Relaxed structures: K2NiO2

In strained K2NiO2, one O atom in 10 was replaced by H or P. All runs used one cell of 25 atoms, in which the atoms and the lattice normal to the strained plane relaxed.

K2NiO2 (I4/mmm), under -1% of biaxial strain in the (001) plane, spin-polarized, relaxed in PBEsol (VASP):
{"group": "I4/mmm", "cell": {"a": 3.879, "c": 12.694}, "sites": [["K", "4e", 0, 0, 0.347], ["Ni", "2a", 0, 0, 0], ["O", "4e", 0, 0, 0.1327]]}

K2NiO2 (I4/mmm), under -1% of biaxial strain in the (001) plane, spin-polarized, relaxed in r2SCAN (VASP):
{"group": "I4/mmm", "cell": {"a": 3.879, "c": 12.845}, "sites": [["K", "4e", 0, 0, 0.3443], ["Ni", "2a", 0, 0, 0], ["O", "4e", 0, 0, 0.1317]]}

H substituting for O in K2NiO2 (I4/mmm), under -1% of biaxial strain in the (001) plane, 1 in 10, spin-polarized, relaxed in PBEsol (VASP):
{"group": "I4", "cell": {"a": 8.674, "c": 12.647}, "sites": [["H", "2a", 0, 0, 0.9277], ["K", "2a", 0, 0, 0.1533], ["K", "2a", 0, 0, 0.4555], ["K", "8c", 0.0988, 0.2972, 0.6484], ["K", "8c", 0.1023, 0.3074, 0.9522], ["Ni", "2a", 0, 0, 0.8029], ["Ni", "8c", 0.1023, 0.2998, 0.2991], ["O", "2a", 0, 0, 0.6677], ["O", "8c", 0.0982, 0.2975, 0.1658], ["O", "8c", 0.1037, 0.3008, 0.4327]]}

P substituting for O in K2NiO2 (I4/mmm), under -1% of biaxial strain in the (001) plane, 1 in 10, spin-polarized, relaxed in PBEsol (VASP):
{"group": "I4", "cell": {"a": 8.674, "c": 13.075}, "sites": [["K", "2a", 0, 0, 0.1664], ["K", "2a", 0, 0, 0.4424], ["K", "8c", 0.1059, 0.301, 0.6479], ["K", "8c", 0.1112, 0.3248, 0.9614], ["Ni", "2a", 0, 0, 0.7676], ["Ni", "8c", 0.1081, 0.3061, 0.3024], ["O", "2a", 0, 0, 0.6374], ["O", "8c", 0.1011, 0.3053, 0.1735], ["O", "8c", 0.1104, 0.303, 0.4315], ["P", "2a", 0, 0, 0.9196]]}

P substituting for O in K2NiO2 (I4/mmm), under -1% of biaxial strain in the (001) plane, 1 in 10, spin-polarized, relaxed in r2SCAN (VASP):
{"group": "I4", "cell": {"a": 8.674, "c": 13.236}, "sites": [["K", "2a", 0, 0, 0.1644], ["K", "2a", 0, 0, 0.443], ["K", "8c", 0.1065, 0.3018, 0.6451], ["K", "8c", 0.1116, 0.3259, 0.965], ["Ni", "2a", 0, 0, 0.7663], ["Ni", "8c", 0.1084, 0.3069, 0.3026], ["O", "2a", 0, 0, 0.6374], ["O", "8c", 0.1014, 0.3054, 0.1746], ["O", "8c", 0.1108, 0.3027, 0.4307], ["P", "2a", 0, 0, 0.9171]]}
